Relaxed structures: Ag3CuNi2Sn2

Biaxial strain was applied to Ag3CuNi2Sn2 in the (001) plane. Positive strain is tensile. The atoms and the rest of the lattice relaxed, so that the only stress is the imposed one.

Ag3CuNi2Sn2 (P-4m2), -1.6% biaxial strain in the (001) plane, relaxed in PBEsol (VASP):
{"group": "P-4m2", "cell": {"a": 4.11, "c": 7.241}, "sites": [["Ag", "1b", 0.5, 0.5, 0], ["Ag", "2g", 0, 0.5, 0.7392], ["Cu", "1c", 0.5, 0.5, 0.5], ["Ni", "1a", 0, 0, 0], ["Ni", "1d", 0, 0, 0.5], ["Sn", "2g", 0, 0.5, 0.2624]]}

Ag3CuNi2Sn2 (P-4m2), -0.8% biaxial strain in the (001) plane, relaxed in PBEsol (VASP):
{"group": "P-4m2", "cell": {"a": 4.143, "c": 7.143}, "sites": [["Ag", "1b", 0.5, 0.5, 0], ["Ag", "2g", 0, 0.5, 0.739], ["Cu", "1c", 0.5, 0.5, 0.5], ["Ni", "1a", 0, 0, 0], ["Ni", "1d", 0, 0, 0.5], ["Sn", "2g", 0, 0.5, 0.2625]]}

Ag3CuNi2Sn2 (P-4m2), +0.8% biaxial strain in the (001) plane, relaxed in PBEsol (VASP):
{"group": "P-4m2", "cell": {"a": 4.21, "c": 6.963}, "sites": [["Ag", "1b", 0.5, 0.5, 0], ["Ag", "2g", 0, 0.5, 0.7387], ["Cu", "1c", 0.5, 0.5, 0.5], ["Ni", "1a", 0, 0, 0], ["Ni", "1d", 0, 0, 0.5], ["Sn", "2g", 0, 0.5, 0.2625]]}

Ag3CuNi2Sn2 (P-4m2), +1.6% biaxial strain in the (001) plane, relaxed in PBEsol (VASP):
{"group": "P-4m2", "cell": {"a": 4.243, "c": 6.848}, "sites": [["Ag", "1b", 0.5, 0.5, 0], ["Ag", "2g", 0, 0.5, 0.7385], ["Cu", "1c", 0.5, 0.5, 0.5], ["Ni", "1a", 0, 0, 0], ["Ni", "1d", 0, 0, 0.5], ["Sn", "2g", 0, 0.5, 0.2626]]}

Ag3CuNi2Sn2 (P-4m2), +1.6% biaxial strain in the (001) plane, other dimensions held, relaxed in PBEsol (VASP):
{"group": "P-4m2", "cell": {"a": 4.243, "c": 7.057}, "sites": [["Ag", "1b", 0.5, 0.5, 0], ["Ag", "2g", 0, 0.5, 0.7386], ["Cu", "1c", 0.5, 0.5, 0.5], ["Ni", "1a", 0, 0, 0], ["Ni", "1d", 0, 0, 0.5], ["Sn", "2g", 0, 0.5, 0.2628]]}
